Relaxed structures: CoWP

Films of CoWP with (001) faces were cut to different thicknesses. Each has the bulk's composition, and bare surfaces. Indices refer to the conventional cell of the ordered crystal (Pnma). The in-plane lattice was held at the bulk's, and all atoms relaxed.

CoWP (Pnma), relaxed in PBEsol (VASP):
{"group": "Pnma", "cell": {"a": 5.737, "b": 3.711, "c": 6.684}, "sites": [["Co", "4c", 0.1421, 0.75, 0.9307], ["P", "4c", 0.2312, 0.25, 0.1204], ["W", "4c", 0.0311, 0.75, 0.3303]]}

CoWP (Pnma), relaxed in vdW-DF (SIESTA):
{"group": "Pnma", "cell": {"a": 5.857, "b": 3.825, "c": 6.831}, "sites": [["Co", "4c", 0.1391, 0.75, 0.9298], ["P", "4c", 0.2344, 0.25, 0.121], ["W", "4c", 0.0336, 0.75, 0.3325]]}

The (001) surface of CoWP (Pnma), 6.7 Å film, relaxed in PBEsol (VASP):
12
Lattice="5.7374 0 0 0 3.7108 0 0 0 18.6122" pbc="T T F"
P 4.119 0.928 6.584
W 0.131 2.783 6.719
Co 2.088 0.928 7.318
Co 3.74 2.783 8.13
P 1.624 2.783 8.446
W 5.509 0.928 8.696
W 2.641 0.928 9.916
P 4.493 2.783 10.166
Co 0.871 2.783 10.482
Co 4.957 0.928 11.295
W 2.999 2.783 11.893
P 1.251 0.928 12.028

The (001) surface of CoWP (Pnma), 6.7 Å film, relaxed in vdW-DF (SIESTA):
12
Lattice="5.8569 0 0 0 3.8248 0 0 0 18.6122" pbc="T T F"
P 4.194 0.956 6.423
W 0.116 2.869 6.707
Co 2.148 0.956 7.302
Co 3.832 2.869 8.125
P 1.675 2.869 8.425
W 5.606 0.956 8.615
W 2.678 0.956 9.997
P 4.603 2.869 10.188
Co 0.904 2.869 10.487
Co 5.076 0.956 11.311
W 3.044 2.869 11.906
P 1.265 0.956 12.189

The (001) surface of CoWP (Pnma), 10.0 Å film, relaxed in PBEsol (VASP):
18
Lattice="5.7374 0 0 0 3.7108 0 0 0 21.9549" pbc="T T F"
P 4.108 0.928 6.6
W 0.164 2.783 6.742
Co 2.047 0.928 7.262
Co 3.745 2.783 8.106
P 1.634 2.783 8.507
W 5.493 0.928 8.684
W 2.727 0.928 9.794
P 4.408 2.783 10.207
Co 0.821 2.783 10.527
Co 4.916 0.928 11.428
P 1.33 0.928 11.748
W 3.011 2.783 12.161
W 0.244 2.783 13.271
P 4.103 0.928 13.447
Co 1.992 0.928 13.849
Co 3.691 2.783 14.693
W 5.573 0.928 15.213
P 1.63 2.783 15.355

The (001) surface of CoWP (Pnma), 10.0 Å film, relaxed in vdW-DF (SIESTA):
18
Lattice="5.8569 0 0 0 3.8248 0 0 0 21.9549" pbc="T T F"
P 4.175 0.956 6.432
W 0.179 2.869 6.711
Co 2.069 0.956 7.156
Co 3.825 2.869 8.047
P 1.677 2.869 8.49
W 5.582 0.956 8.586
W 2.778 0.956 9.751
P 4.474 2.869 10.208
Co 0.821 2.869 10.525
Co 5.036 0.956 11.43
P 1.383 0.956 11.746
W 3.079 2.869 12.204
W 0.274 2.869 13.369
P 4.18 0.956 13.464
Co 2.032 0.956 13.908
Co 3.788 2.869 14.799
W 5.677 0.956 15.244
P 1.681 2.869 15.523

The (001) surface of CoWP (Pnma), 13.4 Å film, relaxed in PBEsol (VASP):
24
Lattice="5.7374 0 0 0 3.7108 0 0 0 25.2975" pbc="T T F"
P 4.107 0.928 6.599
W 0.156 2.783 6.733
Co 2.049 0.928 7.273
Co 3.739 2.783 8.108
P 1.63 2.783 8.495
W 5.488 0.928 8.684
W 2.72 0.928 9.819
P 4.416 2.783 10.195
Co 0.822 2.783 10.515
Co 4.921 0.928 11.429
P 1.335 0.928 11.781
W 3.041 2.783 12.129
W 0.172 2.783 13.169
P 4.204 0.928 13.516
Co 2.052 0.928 13.868
Co 3.691 2.783 14.783
P 1.547 2.783 15.103
W 5.588 0.928 15.479
W 2.62 0.928 16.614
P 4.498 2.783 16.803
Co 0.87 2.783 17.189
Co 4.918 0.928 18.024
W 3.025 2.783 18.565
P 1.238 0.928 18.698

The (001) surface of CoWP (Pnma), 13.4 Å film, relaxed in vdW-DF (SIESTA):
24
Lattice="5.8569 0 0 0 3.8248 0 0 0 25.2975" pbc="T T F"
P 4.174 0.956 6.387
W 0.171 2.869 6.665
Co 2.079 0.956 7.14
Co 3.825 2.869 8.014
P 1.68 2.869 8.435
W 5.578 0.956 8.542
W 2.771 0.956 9.755
P 4.491 2.869 10.154
Co 0.824 2.869 10.463
Co 5.042 0.956 11.405
P 1.392 0.956 11.759
W 3.115 2.869 12.113
W 0.187 2.869 13.185
P 4.32 0.956 13.539
Co 2.114 0.956 13.893
Co 3.752 2.869 14.834
P 1.562 2.869 15.143
W 5.7 0.956 15.542
W 2.649 0.956 16.756
P 4.608 2.869 16.862
Co 0.896 2.869 17.284
Co 5.008 0.956 18.157
W 3.1 2.869 18.632
P 1.245 0.956 18.911
